Crystal record: CsTlSnCl6 (F-43m)

This crystal was built from Tl2SnCl6 (Fm-3m) by replacing 50% of the Tl by Cs in an ordered pattern.

VASP relaxed the cell in PBEsol, with PBE PAW potentials (Cl, Sn_d, Cs_sv, Tl_d), a 450 eV cutoff, Gaussian smearing of 0.02 eV. That geometry also served for G0W0@PBE (VASP) and r2SCAN (GPAW). A copy was also relaxed with the machine-learned potential PET-OMAD-S.

Computing times, on virtual CPUs of a shared server
Method | k-points | One run
PBEsol (VASP) | 5×5×5 | not given
r2SCAN (GPAW) | 5×5×5 | 11 min on 4 CPUs
HSE06@PBE (GPAW) | 3×3×3 | 97 s on 4 CPUs
G0W0@PBE (VASP) | 2×2×2 | not given
PET-OMAD-S | n/a | under 1 s on 1 CPU
One run is the wall time to compute the 9-atom cell from scratch, at fixed geometry with those k-points, plus any analysis of its bands, orbitals and charges, which differs between methods.

The G0W0@PBE gap is rough, as its k-mesh is coarse. Spin-orbit coupling is left out of the properties listed below, though the crystal holds Tl.

The crystal is cubic, F-43m (No. 216), with a = 10.100 Å. Its sites are Cl 24f (0, 0, 0.2422); Sn 4a (0, 0, 0); Cs 4c (1/4, 1/4, 1/4); Tl 4d (1/4, 1/4, 3/4). Sn has 6 Cl at 2.45 Å.

At 0 K, PBEsol finds a vibration that is very soft or unstable, though local-orbital LDA in the program SIESTA finds no imaginary vibration at the zone centre.

Property | Method and value
Band gap (eV) | PBEsol gives 2.46, G0W0@PBE gives 4.69, r2SCAN gives 3.01
Formation energy (eV/atom) | PBEsol gives −1.316, PET-OMAD-S gives −1.311
Volume per atom (Å³) | PBEsol gives 28.62, PET-OMAD-S gives 28.71
Harmonic-mean electron mass (m_e) | PBEsol gives 0.483
Mean electronic permittivity | PBEsol gives 3.47

In PBEsol the gap is direct; the valence edge is mainly Cl p; the conduction edge is mainly Sn s and Cl p. Local-orbital LDA in the program SIESTA disagrees on the volume per atom, giving 25.38 Å³.